Magnetic moments of BiWVO6 (C2/m)

The starting structure is that of Bi2WO6 (C2/m), with the Bi on one of its sites replaced by V.

Method
VASP relaxed the atoms and the lattice in PBE+U, with PBE PAW potentials (O, V_pv, W_sv, Bi), a 520 eV cutoff, Gaussian smearing of 0.05 eV, U = 3.25 eV on V d, U = 6.2 eV on W d and 6×3×6 k-points along the computed cell's own vectors. r2SCAN was run once at that geometry, with no U, from the same starting spins. The spins are collinear and spin–orbit coupling is left out, so no moment has an orbital part. An atom's moment is the part within a sphere round it, so the atoms' moments needn't add up to the cell's. In a test, such moments on V to Ni lay typically 0.2 to 0.4 μB from measured ordered moments. In a test, a search of spin orders like the one below ended with antiparallel spins for three in four known antiferromagnets, and with parallel ones for seven in eight ferromagnets.

Computing times, on virtual CPUs of a shared Intel Xeon server
Method | k-points | Work | Runs | Total CPU time
PBE+U (VASP) | 6×3×6 | 1 cell of 18 atoms, relaxed | 3 | 81 min
r2SCAN (VASP) | 6×3×6 | 1 cell of 18 atoms, fixed geometry | 1 | 52 min
A total includes any relaxation, mostly from another method's geometry, and further runs for band edges, spin states, other properties or references, whose cells and meshes can differ.

A machine-learned potential finds that the relaxed structure, once disturbed, distorts and gains about 38 meV per atom or more. The atoms moved far, or the cell changed much in shape, as it relaxed. So its bonds may not be those of the starting structure. The PBE+U formation energy is against the pure elements, each relaxed by the same method but with no U on V or W. It includes the fitted corrections of Wang et al. (2021) that the Materials Project uses: −0.687 eV for each O, −1.700 eV for each V and −4.438 eV for each W. In a test on known compounds, such values lay typically 0.05 eV per atom from measured enthalpies, and over 0.18 in one case of ten. It doesn't show whether the crystal is stable against other compounds.

Structure
The crystal is monoclinic (C2/m). Its 18-atom cell in POSCAR format:
BiWVO6
1.0
0 3.7475 0
-0.4047 0 8.1521
8.0181 -1.8738 1.3277
O V W Bi
12 2 2 2
Direct
0.2758 0.1036 0.5516
0.2568 0.6421 0.5137
0.0751 0.5102 0.1501
0.7432 0.3579 0.4863
0.877 0.8368 0.7541
0.0701 0.8209 0.1401
0.9249 0.4898 0.8499
0.9299 0.1791 0.8599
0.7242 0.8964 0.4484
0.123 0.1632 0.2459
0.5275 0.3024 0.055
0.4725 0.6976 0.945
0.6975 0.1357 0.3949
0.3025 0.8643 0.6051
0.0188 0.2988 0.0376
0.9812 0.7012 0.9624
0.3299 0.3459 0.6599
0.6701 0.6541 0.3401

Spin moments in μB, in the same order of atoms:
PBE+U: −0.04 −0.02 0.00 −0.02 −0.02 0.00 0.00 0.00 −0.04 −0.02 0.00 0.00 1.94 1.94 0.01 0.01 0.01 0.01
r2SCAN: −0.04 −0.02 0.00 −0.02 −0.02 0.00 0.00 0.00 −0.04 −0.02 0.00 0.00 1.90 1.90 0.02 0.02 0.01 0.01

Results
Net spin moment of the 18-atom cell: PBE+U gives 4.00 μB, r2SCAN gives 4.00 μB
Formation energy: PBE+U gives −2.072 eV/atom
Volume: PBE+U gives 13.72 Å³ per atom

In PBE+U the state given has parallel spins, and a gap at the computed k-points. Its spins started with sizes of 3 μB on V and 0.6 μB on W. The crystal was first relaxed from a start with parallel spins, and one other pattern of signs was then tried at that geometry. The first state is the one given. The other had antiparallel spins that cancel, and lay 6 meV per atom of V above it. So small a difference leaves the true order open. The relaxation kept the symmetry of the atoms and their starting spins. Any distortions of under 0.02 Å were then averaged out.